Relaxed structures: Y5AsSb4

In Y5AsSb4, every Y atom was replaced by Gd or Er. Each began in the structure of Y5AsSb4, and the atoms and the lattice relaxed within its symmetry.

Y5AsSb4 (I4/mmm), relaxed in PBEsol (VASP):
{"group": "I4/mmm", "cell": {"a": 4.282, "c": 30.213}, "sites": [["As", "2b", 0, 0, 0.5], ["Sb", "4e", 0, 0, 0.0996], ["Sb", "4e", 0, 0, 0.302], ["Y", "2a", 0, 0, 0], ["Y", "4e", 0, 0, 0.2005], ["Y", "4e", 0, 0, 0.4051]]}

Gd5AsSb4 (I4/mmm), held on the lattice of Y5AsSb4, spin-polarized, relaxed in PBEsol (VASP):
{"group": "I4/mmm", "cell": {"a": 4.282, "c": 30.213}, "sites": [["As", "2b", 0, 0, 0.5], ["Gd", "2a", 0, 0, 0], ["Gd", "4e", 0, 0, 0.2005], ["Gd", "4e", 0, 0, 0.4047], ["Sb", "4e", 0, 0, 0.0998], ["Sb", "4e", 0, 0, 0.302]]}
